Computed properties of Hg2TiO4 (I4/mmm)

Hg2TiO4 was modelled from Cd2CrO4 (I4/mmm; itself made from Sr2VO4 by substitution) by replacing Cd by Hg, then replacing Cr by Ti.

Method
We optimised the atoms and lattice with plane-wave PBE in Quantum ESPRESSO, keeping the symmetry.

Computing times, on virtual CPUs of a shared server
Method | k-points | One run
PBE (Quantum ESPRESSO) | 10×10×10 | 1.7 min on 4 CPUs
One run is the wall time to compute the 7-atom cell from scratch, at fixed geometry with those k-points, plus any analysis of its bands, orbitals and charges, which differs between methods.

The cell's proportions changed by 36% as it relaxed. A machine-learned potential finds that this structure, once disturbed, distorts and gains at least 112 meV per atom. The density of states is a broadened average over interpolated bands, and can be 20% or more from the value at the Fermi level itself. The orbitals' densities at the program's own Fermi level add up to more than the PBE density of states. Two such values in three are over 10% too low, and some by half. A review of the runs doubts the density of states, as the average over energy may be centred away from the program's own Fermi level.

Structure
The crystal is tetragonal (I4/mmm). Its primitive cell in extended XYZ format, in Å:
7
Lattice="0 -3.96 0 -3.96 0 0 1.98 -1.98 -5.8516" pbc="T T T"
O 0 -3.96 -1.954
O -1.98 -1.98 -3.898
O -1.98 0 0
O 0 -1.98 0
Ti 0 0 0
Hg 0 -3.96 -4.093
Hg -1.98 -1.98 -1.758

Properties
Method | Formation energy (eV/atom) | Volume per atom (Å³) | Density of states at E_F (states/eV per atom)
PBE | −1.231 | 13.11 | 0.05

It has no band gap in PBE, and the states at the Fermi level are mainly O p. r2SCAN in the program VASP has no result, as it relaxes the parent to another structure. The machine-learned potential PET-OMat-S has no result, as it relaxes the parent to another structure.